Relaxed structures: NiBiSe

In NiBiSe, every Bi atom was replaced by As or Y. Each began in the structure of NiBiSe, and the atoms and the lattice relaxed within its symmetry.

NiBiSe (Pmn21), relaxed in PBEsol (our DFT code):
{"group": "Pmn2_1", "cell": {"a": 3.832, "b": 5.124, "c": 6.147}, "sites": [["Bi", "2a", 0, 0.0249, 0.001], ["Ni", "2a", 0, 0.293, 0.366], ["Se", "2a", 0, 0.4701, 0.7252]]}

NiBiSe (Pmn21), relaxed in optPBE-vdW (VASP):
{"group": "Pmn2_1", "cell": {"a": 3.921, "b": 5.236, "c": 6.313}, "sites": [["Bi", "2a", 0, 0.0259, 0.9999], ["Ni", "2a", 0, 0.2889, 0.366], ["Se", "2a", 0, 0.4666, 0.7263]]}

NiBiSe (Pmn21), relaxed in rVV10 (VASP):
{"group": "Pmn2_1", "cell": {"a": 3.944, "b": 5.267, "c": 6.341}, "sites": [["Bi", "2a", 0, 0.026, 0.9999], ["Ni", "2a", 0, 0.29, 0.3662], ["Se", "2a", 0, 0.4676, 0.726]]}

NiBiSe (Pmn21), relaxed in r2SCAN+rVV10 (our DFT code):
{"group": "Pmn2_1", "cell": {"a": 3.849, "b": 5.144, "c": 6.192}, "sites": [["Bi", "2a", 0, 0.0262, 0], ["Ni", "2a", 0, 0.287, 0.3659], ["Se", "2a", 0, 0.4664, 0.7264]]}

NiBiSe (Pmn21), relaxed in HSE06 (our DFT code):
{"group": "Pmn2_1", "cell": {"a": 3.877, "b": 5.103, "c": 6.197}, "sites": [["Bi", "2a", 0, 0.0266, 0.9994], ["Ni", "2a", 0, 0.2881, 0.3662], ["Se", "2a", 0, 0.4664, 0.7266]]}

NiBiSe (Pmn21), relaxed in LDA (CP2K):
{"group": "Pmn2_1", "cell": {"a": 3.787, "b": 5.12, "c": 6.092}, "sites": [["Bi", "2a", 0, 0.0274, 0.0002], ["Ni", "2a", 0, 0.2922, 0.3666], ["Se", "2a", 0, 0.4705, 0.7253]]}

NiAsSe (Pmn21), relaxed in PBEsol (our DFT code):
{"group": "Pmn2_1", "cell": {"a": 3.635, "b": 4.779, "c": 5.752}, "sites": [["As", "2a", 0, 0.0339, 0.9936], ["Ni", "2a", 0, 0.2455, 0.3627], ["Se", "2a", 0, 0.4565, 0.7359]]}

NiAsSe (Pmn21), relaxed in optPBE-vdW (VASP):
{"group": "Pmn2_1", "cell": {"a": 3.716, "b": 4.902, "c": 5.902}, "sites": [["As", "2a", 0, 0.0358, 0.9924], ["Ni", "2a", 0, 0.2431, 0.3626], ["Se", "2a", 0, 0.4535, 0.7372]]}

NiAsSe (Pmn21), relaxed in HSE06 (our DFT code):
{"group": "Pmn2_1", "cell": {"a": 3.664, "b": 4.791, "c": 5.777}, "sites": [["As", "2a", 0, 0.037, 0.9911], ["Ni", "2a", 0, 0.2447, 0.3629], ["Se", "2a", 0, 0.4508, 0.7383]]}

NiYSe (Amm2), relaxed in PBEsol (our DFT code):
{"group": "Amm2", "cell": {"a": 3.842, "b": 3.974, "c": 6.886}, "sites": [["Ni", "2b", 0.5, 0, 0.6359], ["Se", "2b", 0.5, 0, 0.3026], ["Y", "2a", 0, 0, 0.9693]]}

NiYSe (Amm2), relaxed in optPBE-vdW (VASP):
{"group": "Amm2", "cell": {"a": 3.887, "b": 4.065, "c": 7.043}, "sites": [["Ni", "2b", 0.5, 0, 0.6359], ["Se", "2b", 0.5, 0, 0.3026], ["Y", "2a", 0, 0, 0.9693]]}

NiYSe (Amm2), relaxed in rVV10 (VASP):
{"group": "Amm2", "cell": {"a": 3.899, "b": 4.085, "c": 7.08}, "sites": [["Ni", "2b", 0.5, 0, 0.6358], ["Se", "2b", 0.5, 0, 0.3026], ["Y", "2a", 0, 0, 0.9694]]}

NiYSe (Amm2), relaxed in r2SCAN+rVV10 (our DFT code):
{"group": "Amm2", "cell": {"a": 3.904, "b": 3.979, "c": 6.896}, "sites": [["Ni", "2b", 0.5, 0, 0.6359], ["Se", "2b", 0.5, 0, 0.3026], ["Y", "2a", 0, 0, 0.9693]]}

NiYSe (Amm2), relaxed in HSE06 (our DFT code):
{"group": "Amm2", "cell": {"a": 3.9, "b": 3.987, "c": 6.91}, "sites": [["Ni", "2b", 0.5, 0, 0.6359], ["Se", "2b", 0.5, 0, 0.3027], ["Y", "2a", 0, 0, 0.9692]]}

NiYSe (Amm2), relaxed in LDA (CP2K):
{"group": "Amm2", "cell": {"a": 3.798, "b": 3.935, "c": 6.817}, "sites": [["Ni", "2b", 0.5, 0, 0.6359], ["Se", "2b", 0.5, 0, 0.3026], ["Y", "2a", 0, 0, 0.9693]]}
